Tetragonal TiCo4Ge3 from first principles

TiCo4Ge3 was built from TiRu4Ge3 (I4/mmm) by replacing Ru by Co.

r2SCAN: meta-GGA DFT (our DFT code), gave the structure
PBEsol: plane-wave DFT (our DFT code), relaxed for itself
PBEsol+SOC: plane-wave DFT (VASP), at the r2SCAN geometry

Computing times, on virtual CPUs of a shared AMD EPYC server
Method | k-points | One run
r2SCAN (our DFT code) | 9×9×9 | 1.7 min on 1 CPU
PBEsol (our DFT code) | 9×9×9 | 67 s on 1 CPU
PBEsol+SOC (VASP) | 9×9×9 | not given
r2SCAN (our DFT code, second run) | 9×9×9 | 58 s on 1 CPU
One run is the wall time to compute the 8-atom cell from scratch, at fixed geometry with those k-points, plus any analysis of its bands, orbitals and charges, which differs between methods.

r2SCAN tends to overstate a metal's moments. The density of states is a broadened average over interpolated bands, and can be 20% or more from the value at the Fermi level itself. Bulk TiCo4Ge3 was computed with parallel spins. At its relaxed geometry under PBEsol, one antiparallel start ends within 15 meV per magnetic atom, so the true order is left open. That test may not hold for r2SCAN, which finds much larger moments.

The crystal is tetragonal (I4/mmm). Its primitive cell in extended XYZ format, in Å:
8
Lattice="-4.1137 0 0 0 4.1137 0 2.0568 -2.0568 -5.7634" pbc="T T T"
Ti 0 0 0
Ge -2.057 2.057 0
Ge -2.057 2.057 -2.957
Ge 0 0 -2.807
Co -2.057 0 -4.311
Co 0 2.057 -1.452
Co 0 2.057 -4.311
Co -2.057 0 -1.452

Property | Method and value
Formation energy (eV/atom) | r2SCAN gives −0.198, PBEsol gives −0.322
Spin moment per atom (μB) | r2SCAN gives 0.48, PBEsol gives 0.34, PBEsol+SOC gives 0.36
Volume per atom (Å³) | r2SCAN gives 12.19, PBEsol gives 11.91
Bulk modulus (GPa) | r2SCAN gives 184, PBEsol gives 183
Density of states at E_F (states/eV per atom) | r2SCAN gives 0.25, PBEsol gives 0.91, PBEsol+SOC gives 0.89
Shear modulus (GPa) | r2SCAN gives 53, PBEsol gives 30

It has no band gap in r2SCAN, and the states at the Fermi level are mainly Co d and Ti d. The hybrid HSE06 in our DFT code has no result, as its electronic state failed the program's own checks.

At 0 K, PBEsol finds no imaginary vibration at the zone centre.